Relaxed structures: SmHfSi

Hydrostatic pressure was applied to SmHfSi. The atoms and the lattice relaxed at each pressure.

SmHfSi (I4/mmm), at 2 GPa, spin-polarized, relaxed in PBE:
{"group": "I4/mmm", "cell": {"a": 4.172, "c": 15.991}, "sites": [["Hf", "4c", 0, 0.5, 0], ["Si", "4e", 0, 0, 0.1189], ["Sm", "4e", 0, 0, 0.3199]]}

SmHfSi (I4/mmm), at 3 GPa, spin-polarized, relaxed in PBE:
{"group": "I4/mmm", "cell": {"a": 4.153, "c": 15.923}, "sites": [["Hf", "4c", 0, 0.5, 0], ["Si", "4e", 0, 0, 0.1193], ["Sm", "4e", 0, 0, 0.3195]]}

SmHfSi (I4/mmm), at 4 GPa, spin-polarized, relaxed in PBE:
{"group": "I4/mmm", "cell": {"a": 4.135, "c": 15.862}, "sites": [["Hf", "4c", 0, 0.5, 0], ["Si", "4e", 0, 0, 0.1197], ["Sm", "4e", 0, 0, 0.3192]]}
